Relaxed structures: Ga5BAs6

Biaxial strain was applied to Ga5BAs6 in the (10-10) plane. Positive strain is tensile. Indices refer to the conventional cell of the ordered crystal (P3m1). On the cubic axes of the simpler crystal in which B and Ga aren't told apart, (10-10) is of the type {211}. The atoms and the rest of the lattice relaxed, so that the only stress is the imposed one.

Ga5BAs6 (P3m1), -3% biaxial strain in the (10-10) plane, relaxed in PBEsol (GPAW):
{"group": "Cm", "cell": {"a": 6.953, "b": 3.809, "c": 18.722, "beta": 90.76}, "sites": [["As", "2a", 0.0006, 0, 0.3609], ["As", "2a", 0.1648, 0.5, 0.2222], ["As", "2a", 0.1654, 0.5, 0.7055], ["As", "2a", 0.3296, 0, 0.0499], ["As", "2a", 0.3324, 0, 0.5334], ["As", "2a", 0.4976, 0.5, 0.8777], ["B", "2a", 0.1616, 0.5, 0.331], ["Ga", "2a", 0.0012, 0, 0.0061], ["Ga", "2a", 0.004, 0, 0.4896], ["Ga", "2a", 0.1693, 0.5, 0.8338], ["Ga", "2a", 0.3364, 0, 0.1782], ["Ga", "2a", 0.3371, 0, 0.6616]]}

Ga5BAs6 (P3m1), -1.5% biaxial strain in the (10-10) plane, relaxed in PBEsol (GPAW):
{"group": "Cm", "cell": {"a": 6.875, "b": 3.868, "c": 19.012, "beta": 90.36}, "sites": [["As", "2a", 0.0003, 0, 0.3612], ["As", "2a", 0.1655, 0.5, 0.2226], ["As", "2a", 0.166, 0.5, 0.7059], ["As", "2a", 0.3315, 0, 0.0504], ["As", "2a", 0.3328, 0, 0.5337], ["As", "2a", 0.4988, 0.5, 0.8781], ["B", "2a", 0.1644, 0.5, 0.3305], ["Ga", "2a", 0.0007, 0, 0.0058], ["Ga", "2a", 0.0021, 0, 0.4891], ["Ga", "2a", 0.168, 0.5, 0.8335], ["Ga", "2a", 0.3347, 0, 0.1779], ["Ga", "2a", 0.3352, 0, 0.6613]]}

Ga5BAs6 (P3m1), +1.5% biaxial strain in the (10-10) plane, relaxed in PBEsol (GPAW):
{"group": "Cm", "cell": {"a": 6.733, "b": 3.985, "c": 19.591, "beta": 90.35}, "sites": [["As", "2a", 0.0008, 0, 0.3614], ["As", "2a", 0.165, 0.5, 0.0511], ["As", "2a", 0.1663, 0.5, 0.5342], ["As", "2a", 0.3316, 0, 0.2233], ["As", "2a", 0.3327, 0, 0.7065], ["As", "2a", 0.4988, 0.5, 0.8788], ["B", "2a", 0.3317, 0, 0.3294], ["Ga", "2a", 0.0007, 0, 0.0054], ["Ga", "2a", 0.0021, 0, 0.4884], ["Ga", "2a", 0.1673, 0.5, 0.1776], ["Ga", "2a", 0.1685, 0.5, 0.6607], ["Ga", "2a", 0.3346, 0, 0.8331]]}

Ga5BAs6 (P3m1), +3% biaxial strain in the (10-10) plane, relaxed in PBEsol (GPAW):
{"group": "Cm", "cell": {"a": 6.676, "b": 4.044, "c": 19.881, "beta": 90.66}, "sites": [["As", "2a", 0.0013, 0, 0.3615], ["As", "2a", 0.1635, 0.5, 0.0514], ["As", "2a", 0.1664, 0.5, 0.5344], ["As", "2a", 0.33, 0, 0.2235], ["As", "2a", 0.3323, 0, 0.7067], ["As", "2a", 0.4978, 0.5, 0.879], ["B", "2a", 0.33, 0, 0.3289], ["Ga", "2a", 0.0012, 0, 0.0054], ["Ga", "2a", 0.0042, 0, 0.4882], ["Ga", "2a", 0.1677, 0.5, 0.1775], ["Ga", "2a", 0.1701, 0.5, 0.6606], ["Ga", "2a", 0.3356, 0, 0.8329]]}

Ga5BAs6 (P3m1), +3% biaxial strain in the (10-10) plane, other dimensions held, relaxed in PBEsol (GPAW):
{"group": "Cm", "cell": {"a": 6.801, "b": 4.044, "c": 19.88, "beta": 90.0}, "sites": [["As", "2a", 0.0008, 0, 0.3615], ["As", "2a", 0.1646, 0.5, 0.0511], ["As", "2a", 0.1661, 0.5, 0.5342], ["As", "2a", 0.3315, 0, 0.2233], ["As", "2a", 0.3324, 0, 0.7065], ["As", "2a", 0.4985, 0.5, 0.8788], ["B", "2a", 0.3303, 0, 0.3287], ["Ga", "2a", 0.0011, 0, 0.0056], ["Ga", "2a", 0.0027, 0, 0.4886], ["Ga", "2a", 0.1679, 0.5, 0.1777], ["Ga", "2a", 0.169, 0.5, 0.6609], ["Ga", "2a", 0.335, 0, 0.8332]]}
